Relaxed structures: Mg3La4Ag

In Mg3La4Ag, every La atom was replaced by Y or Ce. Each began in the structure of Mg3La4Ag, and the atoms and the lattice relaxed within its symmetry.

Mg3Y4Ag (P4/mmm), relaxed in PBEsol (VASP):
{"group": "P4/mmm", "cell": {"a": 3.704, "c": 14.847}, "sites": [["Ag", "1d", 0.5, 0.5, 0.5], ["Mg", "1c", 0.5, 0.5, 0], ["Mg", "2h", 0.5, 0.5, 0.2547], ["Y", "2g", 0, 0, 0.1295], ["Y", "2g", 0, 0, 0.3845]]}

Mg3Y4Ag (P4/mmm), held on the lattice of Mg3La4Ag, relaxed in r2SCAN (VASP):
{"group": "P4/mmm", "cell": {"a": 3.949, "c": 15.577}, "sites": [["Ag", "1d", 0.5, 0.5, 0.5], ["Mg", "1c", 0.5, 0.5, 0], ["Mg", "2h", 0.5, 0.5, 0.255], ["Y", "2g", 0, 0, 0.1294], ["Y", "2g", 0, 0, 0.3867]]}

Mg3Y4Ag (P4/mmm), held on the lattice of Mg3La4Ag, relaxed in PBEsol (VASP):
{"group": "P4/mmm", "cell": {"a": 3.892, "c": 15.253}, "sites": [["Ag", "1d", 0.5, 0.5, 0.5], ["Mg", "1c", 0.5, 0.5, 0], ["Mg", "2h", 0.5, 0.5, 0.2554], ["Y", "2g", 0, 0, 0.1296], ["Y", "2g", 0, 0, 0.3865]]}
